Relaxed structures: Ti2VS2Se4

In Ti2VS2Se4, every V atom was replaced by Zr, Ta or W. Each began in the structure of Ti2VS2Se4, and the atoms and the lattice relaxed within its symmetry.

Ti2ZrS2Se4 (P3m1), unstable to distortion according to a learned potential, relaxed in r2SCAN+D3(BJ) (VASP) (doubtful):
{"group": "P3m1", "cell": {"a": 3.51, "c": 19.352}, "sites": [["S", "1b", "1/3", "2/3", 0.0825], ["S", "1b", "1/3", "2/3", 0.9196], ["Se", "1a", 0, 0, 0.595], ["Se", "1a", 0, 0, 0.7595], ["Se", "1b", "1/3", "2/3", 0.2676], ["Se", "1b", "1/3", "2/3", 0.4322], ["Ti", "1a", 0, 0, 0.3498], ["Ti", "1b", "1/3", "2/3", 0.6773], ["Zr", "1a", 0, 0, 0.0012]]}

Ti2ZrS2Se4 (P3m1), unstable to distortion according to a learned potential, relaxed in rev-vdW-DF2 (VASP):
{"group": "P3m1", "cell": {"a": 3.507, "c": 19.038}, "sites": [["S", "1b", "1/3", "2/3", 0.085], ["S", "1b", "1/3", "2/3", 0.9183], ["Se", "1a", 0, 0, 0.5932], ["Se", "1a", 0, 0, 0.7617], ["Se", "1b", "1/3", "2/3", 0.2648], ["Se", "1b", "1/3", "2/3", 0.4334], ["Ti", "1a", 0, 0, 0.3487], ["Ti", "1b", "1/3", "2/3", 0.6777], ["Zr", "1a", 0, 0, 0.0019]]}

Ti2TaS2Se4 (P3m1), held on the lattice of Ti2VS2Se4, relaxed in r2SCAN+D3(BJ) (VASP):
{"group": "P3m1", "cell": {"a": 3.384, "c": 19.135}, "sites": [["S", "1b", "1/3", "2/3", 0.0818], ["S", "1b", "1/3", "2/3", 0.9219], ["Se", "1a", 0, 0, 0.5944], ["Se", "1a", 0, 0, 0.7637], ["Se", "1b", "1/3", "2/3", 0.2626], ["Se", "1b", "1/3", "2/3", 0.432], ["Ta", "1a", 0, 0, 0.002], ["Ti", "1a", 0, 0, 0.3471], ["Ti", "1b", "1/3", "2/3", 0.6792]]}

Ti2TaS2Se4 (P3m1), held on the lattice of Ti2VS2Se4, relaxed in rev-vdW-DF2 (VASP):
{"group": "P3m1", "cell": {"a": 3.373, "c": 18.87}, "sites": [["S", "1b", "1/3", "2/3", 0.0844], ["S", "1b", "1/3", "2/3", 0.9205], ["Se", "1a", 0, 0, 0.5923], ["Se", "1a", 0, 0, 0.7657], ["Se", "1b", "1/3", "2/3", 0.26], ["Se", "1b", "1/3", "2/3", 0.4335], ["Ta", "1a", 0, 0, 0.0028], ["Ti", "1a", 0, 0, 0.3463], ["Ti", "1b", "1/3", "2/3", 0.6793]]}
